Crystal record: Cd4OSe3 (Pmn21)

Cd4OSe3 was derived from Cd4OS3 (Pmn21) by replacing S by Se.

HSE06: hybrid DFT (VASP), gave the structure
r2SCAN: meta-GGA DFT (VASP), relaxed for itself
SevenNet-l3i5+D3(BJ): machine-learned potential, relaxed for itself
B1WC: hybrid DFT (VASP), at the HSE06 geometry

Computing times, on virtual CPUs of a shared Intel Xeon server
Method | k-points | One run
HSE06 (VASP) | 2×2×2 | 9.1 min on 16 CPUs
r2SCAN (VASP) | 3×4×4 | 3.1 min on 8 CPUs
B1WC (VASP) | 2×2×2 | 3.6 min on 16 CPUs
SevenNet-l3i5+D3(BJ) | n/a | under 1 s on 1 CPU
One run is the wall time to compute the 16-atom cell from scratch, at fixed geometry with those k-points, plus any analysis of its bands, orbitals and charges, which differs between methods. Semilocal runs correct the energies, forces and stresses of HSE06 (VASP) for a coarse k-mesh, and a single run's time leaves them out.

B1WC is a global hybrid on the Wu-Cohen GGA, made for ferroelectric oxides. The HSE06 k-mesh is coarse, which can put its gap about 0.1 eV off.

Orthorhombic, Pmn21 (No. 31), with a = 8.316 Å, b = 7.198 Å, c = 6.753 Å
O 2a (0, 0.175, 0.888)
Se 2a (0, 0.846, 0.389), 4b (0.254, 0.328, 0.387)
Cd 2a (0, 0.883, 0.997), 2a (0, 0.179, 0.560), 4b (0.278, 0.682, 0.494)

Cd has 1 O at 2.22 to 2.23 and 3 Se at 2.64 to 2.69 Å.

Property | Method and value
Band gap (eV) | HSE06 gives 1.22, r2SCAN gives 0.67, B1WC gives 1.09
Formation energy (eV/atom) | HSE06 gives −0.795, r2SCAN gives −0.834, SevenNet-l3i5+D3(BJ) gives −0.651
Volume per atom (Å³) | HSE06 gives 25.26, r2SCAN gives 25.20, SevenNet-l3i5+D3(BJ) gives 25.04
Bulk modulus (GPa) | SevenNet-l3i5+D3(BJ) gives 59
Harmonic-mean electron mass (m_e) | r2SCAN gives 0.083
Harmonic-mean hole mass (m_e) | r2SCAN gives 0.25

In HSE06 the gap is direct; the valence edge is mainly Se p; the conduction edge is mainly Cd s and Se s. PBEsol in the program VASP disagrees on the band gap, giving 0.16 eV. Local-orbital WC in the program SIESTA disagrees on the band gap, giving 0.20 eV.

At 0 K, SevenNet-l3i5+D3(BJ) finds no imaginary vibration in a supercell of 32 atoms.